Computed properties of CsNaZrF6 (P312)

This crystal was modelled from CsInZrF6 (C2) by replacing In by Na.

Method
Structure relaxed by PBEsol in our DFT code. Also run on that structure: the hybrid HSE06 (our DFT code). Relaxed separately: the machine-learned potential PET-MAD-S 1.6.

Computing times, on virtual CPUs of a shared AMD EPYC server
Method | k-points | One run
PBEsol (our DFT code) | 5×5×5 | 26 s on 1 CPU
r2SCAN (our DFT code) | 5×5×5 | 39 s on 1 CPU
SCAN0 (VASP) | 3×3×3 | not given
HSE06 (our DFT code) | 3×3×3 | 42 s on 1 CPU
HSE06+BSE (VASP) | 4×4×4 | not given
PET-MAD-S 1.6 | n/a | under 1 s on 1 CPU
One run is the wall time to compute the 9-atom cell from scratch, at fixed geometry with those k-points, plus any analysis of its bands, orbitals and charges, which differs between methods. The time of a method with +BSE in its name includes its semilocal bands and screening, but not the run whose gap it borrows.

Structure
The crystal is trigonal (P312). Its primitive cell in JSON:
{"lattice_angstrom": [[2.9573, -5.1222, 0.0033], [2.9573, 5.1222, 0.0033], [-0.0068, 0.0, 6.1718]], "species": ["F", "F", "F", "F", "F", "F", "Zr", "Na", "Cs"], "fractional": [[0.5947, 0.6336, 0.3148], [0.3664, 0.4053, 0.6852], [0.3664, 0.963, 0.3148], [0.037, 0.6336, 0.6852], [0.037, 0.4053, 0.3148], [0.5947, 0.963, 0.6852], [0.3327, 0.6673, 0.5], [0.666, 0.334, 0.5], [0.9994, 0.0006, 0.0]]}

Stability
At 0 K, PBEsol finds no imaginary vibration at the zone centre.

Properties
Property | PBEsol | HSE06 | PET-MAD-S 1.6
Band gap (eV) | 7.06 | 9.04 | n/a
Formation energy (eV/atom) | −3.396 | n/a | −3.667
Volume per atom (Å³) | 20.78 | n/a | 20.65
Mean static permittivity | 5.6 | n/a | n/a
Bulk modulus (GPa) | 19 | n/a | 23

In PBEsol the gap is direct; the valence edge is mainly F p. Excitons were added by the Bethe-Salpeter equation (HSE06+BSE, in VASP), on r2SCAN bands moved rigidly to the gap of HSE06. In tests, such excitons' binding energies lay 10 to 90% above those of published calculations. The ions are held still. In a polar crystal their screening weakens the real binding, at times severalfold if it is well under 1 eV. The equation's k-mesh and limited bands can put its refractive index 5% off, or 10% near the absorption edge. HSE06's gap is often 1 to 3 eV too narrow in a wide-gap crystal, and about 1 eV in a thin film, which puts the excitons too low by as much, and an index up to 15% too high. In HSE06+BSE, the lowest direct exciton's binding energy is 4.11 eV, the lowest bright exciton's energy is 5.98 eV and the mean refractive index at 589 nm is 1.46. The binding energy counts from the smallest direct gap, and that exciton is dark or weak.